Monoclinic ZnMnF5 from first principles

The starting structure is Materials Project mp-1394801.

Method
VASP relaxed the atoms and the lattice in PBE+U, with PBE PAW potentials (F, Mn_pv, Zn), a 520 eV cutoff, Gaussian smearing of 0.05 eV, U = 3.9 eV on Mn d and 5×5×3 k-points along the computed cell's own vectors. r2SCAN was run once at that geometry, with no U, from the same starting spins. The spins are collinear and spin–orbit coupling is left out, so no moment has an orbital part. An atom's moment is the part within a sphere round it, so the atoms' moments needn't add up to the cell's. In a test, such moments on V to Ni lay typically 0.2 to 0.4 μB from measured ordered moments. In a test, a search of spin orders like the one below ended with antiparallel spins for three in four known antiferromagnets, and with parallel ones for seven in eight ferromagnets.

Computing times, on virtual CPUs of a shared Intel Xeon server
Method | k-points | Work | Runs | Total CPU time
PBE+U (VASP) | 5×5×3 | 1 cell of 14 atoms, relaxed | 7 | 4 h
r2SCAN (VASP) | 5×5×3 | 1 cell of 14 atoms, fixed geometry | 1 | 37 min
A total includes any relaxation, mostly from another method's geometry, and further runs for band edges, spin states, other properties or references, whose cells and meshes can differ.

The PBE+U formation energy is against the pure elements, each relaxed by the same method but with no U on Mn. It includes the fitted corrections of Wang et al. (2021) that the Materials Project uses: −0.462 eV for each F and −1.668 eV for each Mn. In a test on known compounds, such values lay typically 0.05 eV per atom from measured enthalpies, and over 0.18 in one case of ten. It doesn't show whether the crystal is stable against other compounds.

Structure
The crystal is monoclinic (C2/c). Its 14-atom cell in JSON:
{"lattice_angstrom": [[4.3976, -3.0289, -0.0254], [4.3976, 3.0289, -0.0254], [-3.8369, 0.0, 7.0587]], "species": ["F", "F", "F", "F", "F", "F", "F", "F", "F", "F", "Mn", "Mn", "Zn", "Zn"], "fractional": [[0.8571, 0.1429, 0.75], [0.1429, 0.8571, 0.25], [0.7956, 0.7228, 0.8599], [0.2772, 0.2044, 0.6401], [0.2687, 0.6735, 0.5525], [0.3265, 0.7313, 0.9475], [0.7313, 0.3265, 0.4475], [0.6735, 0.2687, 0.0525], [0.7228, 0.7956, 0.3599], [0.2044, 0.2772, 0.1401], [0.0, 0.0, 0.5], [0.0, 0.0, 0.0], [0.4751, 0.5249, 0.25], [0.5249, 0.4751, 0.75]]}

Spin moments in μB, in the same order of atoms:
PBE+U: 0.00 0.00 0.00 0.00 0.00 0.00 0.00 0.00 0.00 0.00 3.84 −3.84 0.00 0.00
r2SCAN: 0.00 0.00 −0.01 0.01 0.01 −0.01 0.01 −0.01 0.01 −0.01 3.75 −3.75 0.00 0.00

Results
Property | Method and value
Net spin moment of the 14-atom cell | PBE+U gives 0.00 μB, r2SCAN gives 0.00 μB
Formation energy | PBE+U gives −2.678 eV/atom
Volume | PBE+U gives 13.39 Å³ per atom

In PBE+U the state given has antiparallel spins that cancel, and a gap at the computed k-points. Its spins started with sizes of 5 μB on Mn. The crystal was first relaxed from a start with parallel spins, and two other patterns of signs were then tried at that geometry. The lower lay 8 meV per atom of Mn below the first state, so it was relaxed in its turn and is the one given. The first had parallel spins, with a net moment of 8.00 μB for this cell. So small a difference leaves the true order open. The relaxation kept the symmetry of the atoms and their starting spins. Any distortions of under 0.02 Å were then averaged out.